BaPbHfNbO6 (P42/mmc)

This crystal was modelled from Ba2HfNbO6 (Fm-3m) by replacing 50% of the Ba by Pb in an ordered pattern, then rearranging the Pb and Ba atoms into a pattern of space group P42/mmc.

The geometry is from r2SCAN (VASP, 520 eV cutoff) under symmetry constraints. Values from the machine-learned potential MACE-MPA-0 follow a separate relaxation.

Computing times, on virtual CPUs of a shared Intel Xeon server
Method | k-points | One run
r2SCAN (VASP) | 6×6×4 | not given
r2SCAN (GPAW) | 6×6×4 | 11 min on 8 CPUs
MACE-MPA-0 | n/a | 1 s on 1 CPU
PBEsol+DMFT (w2dynamics) | 6×6×4 | not given
One run is the wall time to compute the 20-atom cell from scratch, at fixed geometry with those k-points, plus any analysis of its bands, orbitals and charges, which differs between methods. DMFT's k-points and times are for primitive cells, which can have fewer atoms, and one run covers its bands and all the iterations of its loop.

The density of states is a broadened average over interpolated bands, and can be 20% or more from the value at the Fermi level itself. A review of the runs doubts the density of states, as the average over energy may be far from the value at the Fermi level itself, and can even change the other way.

Method | Formation energy (eV/atom) | Volume per atom (Å³) | Density of states within 0.4 eV of E_F (states/eV per atom)
r2SCAN | −2.957 | 13.89 | 0.30
MACE-MPA-0 | −2.787 | 14.44 | n/a

It has no band gap in r2SCAN, and the states at the Fermi level are mainly Nb d. Dynamical mean-field theory (PBEsol+DMFT in w2dynamics; U = 3.1 eV and J = 0.48 eV on Nb d; a static U of 8 eV on O p) describes the paramagnet at 600 K. Such results depend on U and J, and some true Mott insulators stay metals. The paramagnet is a Fermi liquid. It has a mass enhancement of 1.4 and no large unscreened d moment.

At 0 K, MACE-MPA-0 finds it unstable, with imaginary vibration at the zone centre (down to 51i cm⁻¹). In r2SCAN another ordering, of space group I-4m2, lies 2 meV/atom lower.

The crystal is tetragonal (P42/mmc). Its primitive cell in fractional coordinates:
a, b, c = 5.81, 5.81, 8.228 Å; α, β, γ = 90°, 90°, 90°
O 0.2461 0.248 0.5
O 0.748 0.7461 0
O 0.7539 0.752 0.5
O 0.252 0.2539 0
O 0 0 0.7473
O 0.5 0.5 0.2473
O 0 0 0.2527
O 0.5 0.5 0.7527
O 0.7539 0.248 0.5
O 0.252 0.7461 0
O 0.2461 0.752 0.5
O 0.748 0.2539 0
Nb 0 0 0.5
Nb 0.5 0.5 0
Pb 0 0.5 0.75
Pb 0 0.5 0.25
Ba 0.5 0 0.25
Ba 0.5 0 0.75
Hf 0 0 0
Hf 0.5 0.5 0.5